BAl3As3Sb (Ima2)

This crystal was derived from GaAl3As3Sb (R3m; itself made from AlAs by substitution) by rearranging the As and Sb atoms into a pattern of space group Ima2, then replacing Ga by B.

VASP relaxed the cell in PBEsol, with PBE PAW potentials (B, Al, As, Sb), a 520 eV cutoff, Gaussian smearing of 0.02 eV. A copy was also relaxed with the machine-learned potential SevenNet-0.

Computing times, on virtual CPUs of a shared server
Method | k-points | One run
PBEsol (VASP) | 4×4×4 | 2.6 min on 2 CPUs
SevenNet-0 | n/a | under 1 s on 1 CPU
One run is the wall time to compute the 16-atom cell from scratch, at fixed geometry with those k-points, plus any analysis of its bands, orbitals and charges, which differs between methods.

{"space_group": "Ima2 (No. 46)", "abc_angstrom": [7.869, 7.923, 11.184], "angles": [90, 90, 90], "sites": [["Al", "4b", 0.25, 0.736, 0.2385], ["Al", "4a", 0, 0, 0.9923], ["Al", "4a", 0, 0, 0.5079], ["B", "4b", 0.25, 0.2556, 0.2412], ["As", "8c", 0.0242, 0.2478, 0.1303], ["As", "4b", 0.25, 0.4749, 0.3562], ["Sb", "4b", 0.25, 0.0164, 0.3587]]}

B has 3 As at 2.16 to 2.17 and 1 Sb at 2.31 Å.

At 0 K, local-orbital PBE+D3(BJ) in the program CP2K finds no imaginary vibration at the zone centre.

Property | PBEsol | SevenNet-0
Formation energy (eV/atom) | −0.088 | −0.163
Volume per atom (Å³) | 21.79 | 22.08
Bulk modulus (GPa) | n/a | 70
Highest TO phonon at Γ (cm⁻¹) | n/a | 569

It has no band gap in PBEsol.